Computed properties of GeYInSe4 (I-4m2)

This crystal was built from GeBiSbTe4 (I-4m2; itself made from GeSb2Te4 by substitution) by replacing Te by Se, then replacing Sb by In, then replacing Bi by Y.

Structure relaxed by PBEsol in the program GPAW. Also run on that structure: LAK (VASP). Relaxed separately: the machine-learned potential MACE-MPA-0.

Computing times, on virtual CPUs of a shared server
Method | k-points | One run
PBEsol (GPAW) | 9×9×9 | 2.6 min on 4 CPUs
LAK (VASP) | 9×9×9 | not given
MACE-MPA-0 | n/a | under 1 s on 1 CPU
One run is the wall time to compute the 7-atom cell from scratch, at fixed geometry with those k-points, plus any analysis of its bands, orbitals and charges, which differs between methods.

A machine-learned potential finds that this structure, once disturbed, distorts and gains at least 17 meV per atom. The density of states is a broadened average over interpolated bands, and can be 20% or more from the value at the Fermi level itself. The orbitals' densities at the program's own Fermi level add up to more than the PBEsol density of states. Two such values in three are over 10% too low, and some by half.

The crystal is tetragonal, I-4m2 (No. 119), with a = 5.596 Å, c = 11.020 Å. Its sites are Ge 2a (0, 0, 0); In 2b (0, 0, 1/2); Se 4f (0, 1/2, 0.0080), 4e (0, 0, 0.2468); Y 2d (1/2, 0, 1/4).

Method | Formation energy (eV/atom) | Volume per atom (Å³) | Density of states at E_F (states/eV per atom)
PBEsol | −0.812 | 24.65 | 0.23
MACE-MPA-0 | −0.815 | 25.94 | n/a
LAK | n/a | n/a | 0.14

It has no band gap in PBEsol, and the states at the Fermi level are mainly Se p.

At 0 K, MACE-MPA-0 finds it unstable, with imaginary vibration at the zone centre (down to 87i cm⁻¹).